Relaxed structures: V4GePN2

In V4GePN2, every V atom was replaced by Ti or Nb. Each began in the structure of V4GePN2, and the atoms and the lattice relaxed within its symmetry.

V4GePN2 (P-6m2), relaxed in PBEsol (our DFT code):
{"group": "P-6m2", "cell": {"a": 2.98, "c": 11.474}, "sites": [["Ge", "1e", "2/3", "1/3", 0], ["N", "2h", "1/3", "2/3", 0.2588], ["P", "1b", 0, 0, 0.5], ["V", "2g", 0, 0, 0.1743], ["V", "2i", "2/3", "1/3", 0.3538]]}

V4GePN2 (P-6m2), relaxed in WC (Quantum ESPRESSO):
{"group": "P-6m2", "cell": {"a": 2.989, "c": 11.471}, "sites": [["Ge", "1e", "2/3", "1/3", 0], ["N", "2h", "1/3", "2/3", 0.2586], ["P", "1b", 0, 0, 0.5], ["V", "2g", 0, 0, 0.174], ["V", "2i", "2/3", "1/3", 0.3537]]}

V4GePN2 (P-6m2), relaxed in r2SCAN-L (VASP):
{"group": "P-6m2", "cell": {"a": 3.036, "c": 11.403}, "sites": [["Ge", "1e", "2/3", "1/3", 0], ["N", "2h", "1/3", "2/3", 0.2585], ["P", "1b", 0, 0, 0.5], ["V", "2g", 0, 0, 0.174], ["V", "2i", "2/3", "1/3", 0.3549]]}

V4GePN2 (P-6m2), relaxed in r2SCAN+rVV10 (VASP):
{"group": "P-6m2", "cell": {"a": 3.016, "c": 11.415}, "sites": [["Ge", "1e", "2/3", "1/3", 0], ["N", "2h", "1/3", "2/3", 0.2584], ["P", "1b", 0, 0, 0.5], ["V", "2g", 0, 0, 0.1736], ["V", "2i", "2/3", "1/3", 0.3551]]}

V4GePN2 (P-6m2), relaxed in HSE06 (our DFT code):
{"group": "P-6m2", "cell": {"a": 3.007, "c": 11.262}, "sites": [["Ge", "1e", "2/3", "1/3", 0], ["N", "2h", "1/3", "2/3", 0.2584], ["P", "1b", 0, 0, 0.5], ["V", "2g", 0, 0, 0.176], ["V", "2i", "2/3", "1/3", 0.3543]]}

V4GePN2 (P-6m2), relaxed in HISS (our DFT code):
{"group": "P-6m2", "cell": {"a": 3.047, "c": 10.932}, "sites": [["Ge", "1e", "2/3", "1/3", 0], ["N", "2h", "1/3", "2/3", 0.2581], ["P", "1b", 0, 0, 0.5], ["V", "2g", 0, 0, 0.1761], ["V", "2i", "2/3", "1/3", 0.3497]]}

Ti4GePN2 (P-6m2), relaxed in PBEsol (our DFT code):
{"group": "P-6m2", "cell": {"a": 3.06, "c": 12.018}, "sites": [["Ge", "1e", "2/3", "1/3", 0], ["N", "2h", "1/3", "2/3", 0.261], ["P", "1b", 0, 0, 0.5], ["Ti", "2g", 0, 0, 0.1699], ["Ti", "2i", "2/3", "1/3", 0.3563]]}

Ti4GePN2 (P-6m2), relaxed in WC (Quantum ESPRESSO):
{"group": "P-6m2", "cell": {"a": 3.068, "c": 12.021}, "sites": [["Ge", "1e", "2/3", "1/3", 0], ["N", "2h", "1/3", "2/3", 0.2608], ["P", "1b", 0, 0, 0.5], ["Ti", "2g", 0, 0, 0.1697], ["Ti", "2i", "2/3", "1/3", 0.3563]]}

Ti4GePN2 (P-6m2), relaxed in r2SCAN-L (VASP):
{"group": "P-6m2", "cell": {"a": 3.105, "c": 12.021}, "sites": [["Ge", "1e", "2/3", "1/3", 0], ["N", "2h", "1/3", "2/3", 0.2613], ["P", "1b", 0, 0, 0.5], ["Ti", "2g", 0, 0, 0.1696], ["Ti", "2i", "2/3", "1/3", 0.3574]]}

Ti4GePN2 (P-6m2), relaxed in r2SCAN+rVV10 (VASP):
{"group": "P-6m2", "cell": {"a": 3.091, "c": 12.028}, "sites": [["Ge", "1e", "2/3", "1/3", 0], ["N", "2h", "1/3", "2/3", 0.2611], ["P", "1b", 0, 0, 0.5], ["Ti", "2g", 0, 0, 0.1692], ["Ti", "2i", "2/3", "1/3", 0.3574]]}

Ti4GePN2 (P-6m2), relaxed in HSE06 (our DFT code):
{"group": "P-6m2", "cell": {"a": 3.073, "c": 12.0}, "sites": [["Ge", "1e", "2/3", "1/3", 0], ["N", "2h", "1/3", "2/3", 0.2619], ["P", "1b", 0, 0, 0.5], ["Ti", "2g", 0, 0, 0.171], ["Ti", "2i", "2/3", "1/3", 0.3571]]}

Ti4GePN2 (P-6m2), relaxed in HISS (our DFT code):
{"group": "P-6m2", "cell": {"a": 3.064, "c": 11.931}, "sites": [["Ge", "1e", "2/3", "1/3", 0], ["N", "2h", "1/3", "2/3", 0.2618], ["P", "1b", 0, 0, 0.5], ["Ti", "2g", 0, 0, 0.1707], ["Ti", "2i", "2/3", "1/3", 0.3573]]}

Nb4GePN2 (P-6m2), relaxed in PBEsol (our DFT code):
{"group": "P-6m2", "cell": {"a": 3.24, "c": 11.864}, "sites": [["Ge", "1e", "2/3", "1/3", 0], ["N", "2h", "1/3", "2/3", 0.2554], ["Nb", "2g", 0, 0, 0.1665], ["Nb", "2i", "2/3", "1/3", 0.354], ["P", "1b", 0, 0, 0.5]]}

Nb4GePN2 (P-6m2), relaxed in WC (Quantum ESPRESSO):
{"group": "P-6m2", "cell": {"a": 3.25, "c": 11.859}, "sites": [["Ge", "1e", "2/3", "1/3", 0], ["N", "2h", "1/3", "2/3", 0.2551], ["Nb", "2g", 0, 0, 0.1662], ["Nb", "2i", "2/3", "1/3", 0.3538], ["P", "1b", 0, 0, 0.5]]}

Nb4GePN2 (P-6m2), relaxed in r2SCAN-L (VASP):
{"group": "P-6m2", "cell": {"a": 3.301, "c": 11.775}, "sites": [["Ge", "1e", "2/3", "1/3", 0], ["N", "2h", "1/3", "2/3", 0.2547], ["Nb", "2g", 0, 0, 0.1662], ["Nb", "2i", "2/3", "1/3", 0.3536], ["P", "1b", 0, 0, 0.5]]}

Nb4GePN2 (P-6m2), relaxed in r2SCAN+rVV10 (VASP):
{"group": "P-6m2", "cell": {"a": 3.299, "c": 11.824}, "sites": [["Ge", "1e", "2/3", "1/3", 0], ["N", "2h", "1/3", "2/3", 0.2542], ["Nb", "2g", 0, 0, 0.1648], ["Nb", "2i", "2/3", "1/3", 0.3544], ["P", "1b", 0, 0, 0.5]]}

Nb4GePN2 (P-6m2), relaxed in HSE06 (our DFT code):
{"group": "P-6m2", "cell": {"a": 3.261, "c": 11.765}, "sites": [["Ge", "1e", "2/3", "1/3", 0], ["N", "2h", "1/3", "2/3", 0.255], ["Nb", "2g", 0, 0, 0.167], ["Nb", "2i", "2/3", "1/3", 0.3534], ["P", "1b", 0, 0, 0.5]]}

Nb4GePN2 (P-6m2), relaxed in HISS (our DFT code):
{"group": "P-6m2", "cell": {"a": 3.26, "c": 11.681}, "sites": [["Ge", "1e", "2/3", "1/3", 0], ["N", "2h", "1/3", "2/3", 0.2547], ["Nb", "2g", 0, 0, 0.1666], ["Nb", "2i", "2/3", "1/3", 0.3529], ["P", "1b", 0, 0, 0.5]]}

Ti4GePN2 (P-6m2), held on the lattice of V4GePN2, relaxed in r2SCAN (our DFT code):
{"group": "P-6m2", "cell": {"a": 3.017, "c": 11.417}, "sites": [["Ge", "1e", "2/3", "1/3", 0], ["N", "2h", "1/3", "2/3", 0.2591], ["P", "1b", 0, 0, 0.5], ["Ti", "2g", 0, 0, 0.1656], ["Ti", "2i", "2/3", "1/3", 0.3563]]}

Ti4GePN2 (P-6m2), held on the lattice of V4GePN2, relaxed in PBEsol (our DFT code):
{"group": "P-6m2", "cell": {"a": 2.98, "c": 11.474}, "sites": [["Ge", "1e", "2/3", "1/3", 0], ["N", "2h", "1/3", "2/3", 0.2591], ["P", "1b", 0, 0, 0.5], ["Ti", "2g", 0, 0, 0.166], ["Ti", "2i", "2/3", "1/3", 0.3558]]}

Ti4GePN2 (P-6m2), held on the lattice of V4GePN2, relaxed in WC (Quantum ESPRESSO):
{"group": "P-6m2", "cell": {"a": 2.989, "c": 11.469}, "sites": [["Ge", "1e", "2/3", "1/3", 0], ["N", "2h", "1/3", "2/3", 0.2589], ["P", "1b", 0, 0, 0.5], ["Ti", "2g", 0, 0, 0.1657], ["Ti", "2i", "2/3", "1/3", 0.3558]]}

Ti4GePN2 (P-6m2), held on the lattice of V4GePN2, relaxed in r2SCAN-L (VASP):
{"group": "P-6m2", "cell": {"a": 3.036, "c": 11.403}, "sites": [["Ge", "1e", "2/3", "1/3", 0], ["N", "2h", "1/3", "2/3", 0.2593], ["P", "1b", 0, 0, 0.5], ["Ti", "2g", 0, 0, 0.1657], ["Ti", "2i", "2/3", "1/3", 0.3566]]}

Ti4GePN2 (P-6m2), held on the lattice of V4GePN2, relaxed in r2SCAN+rVV10 (VASP):
{"group": "P-6m2", "cell": {"a": 3.016, "c": 11.416}, "sites": [["Ge", "1e", "2/3", "1/3", 0], ["N", "2h", "1/3", "2/3", 0.2591], ["P", "1b", 0, 0, 0.5], ["Ti", "2g", 0, 0, 0.1653], ["Ti", "2i", "2/3", "1/3", 0.3565]]}

Ti4GePN2 (P-6m2), held on the lattice of V4GePN2, relaxed in HSE06 (our DFT code):
{"group": "P-6m2", "cell": {"a": 3.007, "c": 11.262}, "sites": [["Ge", "1e", "2/3", "1/3", 0], ["N", "2h", "1/3", "2/3", 0.2592], ["P", "1b", 0, 0, 0.5], ["Ti", "2g", 0, 0, 0.166], ["Ti", "2i", "2/3", "1/3", 0.3559]]}

Ti4GePN2 (P-6m2), held on the lattice of V4GePN2, relaxed in HISS (our DFT code):
{"group": "P-6m2", "cell": {"a": 3.047, "c": 10.932}, "sites": [["Ge", "1e", "2/3", "1/3", 0], ["N", "2h", "1/3", "2/3", 0.2584], ["P", "1b", 0, 0, 0.5], ["Ti", "2g", 0, 0, 0.1649], ["Ti", "2i", "2/3", "1/3", 0.3554]]}
